VSTe (P-3m1)

This crystal was modelled from MoSTe (P-3m1; itself made from MoTe2 by substitution) by replacing Mo by V.

How was it computed?
PBE+D3(BJ): plane-wave DFT (VASP), gave the structure
r2SCAN+rVV10: meta-GGA DFT (VASP), at the PBE+D3(BJ) geometry
LDA: all-electron DFT (FLEUR), at the PBE+D3(BJ) geometry

Computing times, on virtual CPUs of a shared server
Method | k-points | One run
PBE+D3(BJ) (VASP) | 13×13×3 | not given
LDA (FLEUR) | 13×13×3 | 9.4 min on 4 CPUs
r2SCAN+rVV10 (VASP) | 13×13×3 | not given
One run is the wall time to compute the 6-atom cell from scratch, at fixed geometry with those k-points, plus any analysis of its bands, orbitals and charges, which differs between methods.

The density of states is a broadened average over interpolated bands, and can be 20% or more from the value at the Fermi level itself. The formation energy's elemental references include the S8 molecule. Bulk VSTe was computed with parallel spins. At its relaxed geometry under PBE+D3(BJ), the lower of two antiparallel starts ends within 15 meV per magnetic atom, so the true order is left open.

What does the calculation predict?
Formation energy (eV/atom): PBE+D3(BJ) gives −0.626
Spin moment per atom (μB): PBE+D3(BJ) gives 0.21, r2SCAN+rVV10 gives 0.30, LDA gives 0.00
Volume per atom (Å³): PBE+D3(BJ) gives 20.18
Density of states at E_F (states/eV per atom): PBE+D3(BJ) gives 0.61, r2SCAN+rVV10 gives 0.25, LDA gives 0.94

It has no band gap in PBE+D3(BJ), and the states at the Fermi level are mainly V d.

What is known of its stability?
At 0 K, local-orbital LDA in the program CP2K finds no imaginary vibration at the zone centre.

Where are the atoms?
data_VSTe
_symmetry_space_group_name_H-M 'P-3m1'
_symmetry_Int_Tables_number 164
_cell_length_a 3.351
_cell_length_b 3.351
_cell_length_c 12.453
_cell_angle_alpha 90
_cell_angle_beta 90
_cell_angle_gamma 120
loop_
_atom_site_label
_atom_site_fract_x
_atom_site_fract_y
_atom_site_fract_z
S1 0.3333 0.6667 0.3884
V1 0.6667 0.3333 0.2849
Te1 0.3333 0.6667 0.1333